Relaxed structures: CaMg3Zn

Films of CaMg3Zn were cut with (001) or (010) faces. Each has the bulk's composition, and bare surfaces. Indices refer to the conventional cell of the ordered crystal (P21/m). The in-plane lattice was held at the bulk's, and all atoms relaxed.

CaMg3Zn (P21/m), relaxed in vdW-DF-cx (SIESTA) (doubtful: it relaxed to a cell whose proportions differ from the given one's by over 8%):
{"group": "P2_1/m", "cell": {"a": 7.535, "b": 3.911, "c": 8.472, "beta": 106.35}, "sites": [["Ca", "2e", 0.1798, 0.75, 0.1707], ["Mg", "2e", 0.0907, 0.75, 0.6486], ["Mg", "2e", 0.3393, 0.25, 0.9048], ["Mg", "2e", 0.3442, 0.25, 0.517], ["Zn", "2e", 0.4962, 0.75, 0.7502]]}

The (001) surface of CaMg3Zn (P21/m), 7.8 Å film, relaxed in r2SCAN (our DFT code):
10
Lattice="7.2979 0 0 0 4.2723 0 0 0 19.2446" pbc="T T F"
Mg 4.516 3.204 6.59
Ca 0.911 3.204 7.155
Zn 3.096 1.068 7.601
Mg 5.78 1.068 8.533
Mg 3.648 3.204 9.466
Mg 1.402 1.068 9.778
Mg 6.568 3.204 10.711
Zn 1.954 3.204 11.643
Ca 4.139 1.068 12.089
Mg 0.534 1.068 12.655

The (001) surface of CaMg3Zn (P21/m), 7.8 Å film, relaxed in PBEsol (our DFT code):
10
Lattice="7.2422 0 0 0 4.2553 0 0 0 19.2446" pbc="T T F"
Mg 4.5 3.191 6.585
Ca 0.913 3.191 7.172
Zn 3.075 1.064 7.61
Mg 5.751 1.064 8.529
Mg 3.623 3.191 9.467
Mg 1.388 1.064 9.778
Mg 6.502 3.191 10.716
Zn 1.937 3.191 11.635
Ca 4.098 1.064 12.072
Mg 0.511 1.064 12.66

The (001) surface of CaMg3Zn (P21/m), 7.8 Å film, relaxed in vdW-DF-cx (SIESTA):
10
Lattice="7.5358 0 0 0 3.9107 0 0 0 19.2446" pbc="T T F"
Mg 4.769 2.933 6.372
Ca 0.979 2.933 6.984
Zn 3.224 0.978 7.555
Mg 6.034 0.978 8.426
Mg 3.824 2.933 9.496
Mg 1.391 0.978 9.749
Mg 6.716 2.933 10.818
Zn 1.99 2.933 11.689
Ca 4.235 0.978 12.261
Mg 0.445 0.978 12.873

The (010) surface of CaMg3Zn (P21/m), 8.5 Å film, relaxed in vdW-DF-cx (SIESTA):
20
Lattice="8.472 -0.0219 0 -2.1025 7.2365 0 0 0 19.3867" pbc="T T F"
Zn 5.32 3.561 6.677
Mg 2.693 4.677 6.678
Mg -0.569 4.753 6.707
Mg 5.261 0.653 6.759
Ca 1.096 1.352 6.761
Mg 6.964 2.445 8.719
Mg 3.657 2.498 8.735
Zn 1.059 3.642 8.686
Ca 5.316 5.899 8.674
Mg 1.031 6.565 8.719
Mg 5.338 0.65 10.668
Ca 1.054 1.315 10.712
Zn 5.31 3.573 10.7
Mg 2.713 4.716 10.652
Mg -0.594 4.769 10.668
Ca 5.274 5.862 12.625
Mg 1.108 6.562 12.627
Mg 3.676 2.538 12.709
Mg 6.939 2.462 12.679
Zn 1.049 3.654 12.709
